Relaxed structures: RbMnBr3

Films of RbMnBr3 with (10-10) faces were cut to different thicknesses. Each has the bulk's composition, and bare surfaces. The in-plane lattice was held at the bulk's, and all atoms relaxed.

RbMnBr3 (P63/mmc), spin-polarized, relaxed in PBE (GPAW):
{"group": "P6_3/mmc", "cell": {"a": 7.634, "c": 6.554}, "sites": [["Br", "6h", 0.1619, 0.3239, 0.25], ["Mn", "2a", 0, 0, 0], ["Rb", "2d", "1/3", "2/3", 0.75]]}

The (10-10) surface of RbMnBr3 (P63/mmc), 6.6 Å film, spin-polarized, relaxed in PBE (GPAW):
10
Lattice="7.6337 0 0 0 6.5542 0 0 0 17.4074" pbc="T T F"
Br 3.817 4.916 6.604
Rb 0 4.916 6.956
Br 1.948 1.639 7.578
Br 5.686 1.639 7.578
Mn 3.817 0 8.704
Mn 3.817 3.277 8.704
Br 1.948 4.916 9.829
Br 5.686 4.916 9.829
Rb 0 1.639 10.452
Br 3.817 1.639 10.804

The (10-10) surface of RbMnBr3 (P63/mmc), 13.2 Å film, spin-polarized, relaxed in PBE (GPAW):
20
Lattice="7.6337 0 0 0 6.5542 0 0 0 24.0185" pbc="T T F"
Br 3.817 4.916 6.546
Rb 0 4.916 6.978
Br 1.922 1.639 7.61
Br 5.712 1.639 7.61
Mn 3.817 0.015 8.632
Mn 3.817 3.262 8.632
Br 1.988 4.916 9.804
Br 5.646 4.916 9.804
Br 3.817 1.639 10.789
Rb 0 1.639 10.919
Rb 3.817 4.916 13.099
Br 0 4.916 13.23
Br 1.829 1.639 14.214
Br 5.805 1.639 14.214
Mn 0 3.292 15.386
Mn 0 6.539 15.386
Br 1.895 4.916 16.409
Br 5.739 4.916 16.409
Rb 3.817 1.639 17.041
Br 0 1.639 17.473

The (10-10) surface of RbMnBr3 (P63/mmc), 19.8 Å film, spin-polarized, relaxed in PBE (GPAW):
30
Lattice="7.6337 0 0 0 6.5542 0 0 0 30.6295" pbc="T T F"
Br 3.817 4.916 6.531
Rb 0 4.916 6.962
Br 1.922 1.639 7.597
Br 5.712 1.639 7.597
Mn 3.817 0.015 8.619
Mn 3.817 3.262 8.619
Br 1.989 4.916 9.788
Br 5.645 4.916 9.788
Br 3.817 1.639 10.778
Rb 0 1.639 10.907
Rb 3.817 4.916 13.104
Br 0 4.916 13.175
Br 1.854 1.639 14.24
Br 5.779 1.639 14.24
Mn 0 0 15.315
Mn 0 3.277 15.315
Br 1.854 4.916 16.39
Br 5.779 4.916 16.39
Br 0 1.639 17.454
Rb 3.817 1.639 17.526
Rb 0 4.916 19.722
Br 3.817 4.916 19.852
Br 1.989 1.639 20.841
Br 5.645 1.639 20.841
Mn 3.817 3.292 22.011
Mn 3.817 6.539 22.011
Br 1.922 4.916 23.033
Br 5.712 4.916 23.033
Rb 0 1.639 23.667
Br 3.817 1.639 24.099
